Computed properties of CrZn3As2Cl2 (Cmm2)

The starting structure is that of CrZn3S4 (P-43m), with S replaced by equal parts of As and Cl in one ordered arrangement.

The DFT code relaxed the cell in PBEsol, with the DFT code's soft PAW datasets, plane waves to 420 eV, Gaussian smearing of 0.1 eV. A copy was also relaxed with the machine-learned potential MACE-MPA-0.

Computing times, on virtual CPUs of a shared Intel Xeon (Granite Rapids) server
Method | k-points | One run
PBEsol | 6×6×8 | 2.5 min on 4 CPUs
r2SCAN+rVV10 | 6×6×8 | 2.7 min on 4 CPUs
HSEsol | 4×4×5 | 8.6 min on 6 CPUs
MACE-MPA-0 | n/a | under 1 s on 1 CPU
One run is the wall time to compute the 8-atom cell from scratch, at fixed geometry with those k-points, plus any analysis of its bands, orbitals and charges, which differs between methods.

The density of states is a broadened average over interpolated bands, and can be 20% or more from the value at the Fermi level itself. Bulk CrZn3As2Cl2 was computed with parallel spins. At its relaxed geometry under PBEsol, the lower of two antiparallel starts ends about 45 meV per magnetic atom higher, and no other order was tried. The k-mesh alone can make changes of about 3% in the density of states, so its trend here is hardly resolved.

Property | PBEsol | MACE-MPA-0
Formation energy (eV/atom) | −0.279 | −0.378
Spin moment per atom (μB) | 0.50 | n/a
Volume per atom (Å³) | 19.62 | 21.29
Bulk modulus (GPa) | n/a | 38
Density of states at E_F (states/eV per atom) | 0.24 | n/a

It has no band gap in PBEsol.

At 0 K, MACE-MPA-0 finds no imaginary vibration in a supercell of 64 atoms.

data_CrZn3As2Cl2
_symmetry_space_group_name_H-M 'Cmm2'
_symmetry_Int_Tables_number 35
_cell_length_a 8.017
_cell_length_b 8.839
_cell_length_c 4.43
_cell_angle_alpha 90
_cell_angle_beta 90
_cell_angle_gamma 90
loop_
_atom_site_label
_atom_site_fract_x
_atom_site_fract_y
_atom_site_fract_z
Cl1 0 0.2757 0.7982
Cr1 0 0 0.778
Zn1 0.25 0.25 0.4613
Zn2 0 0.5 0.1949
As1 0.2004 0 0.2541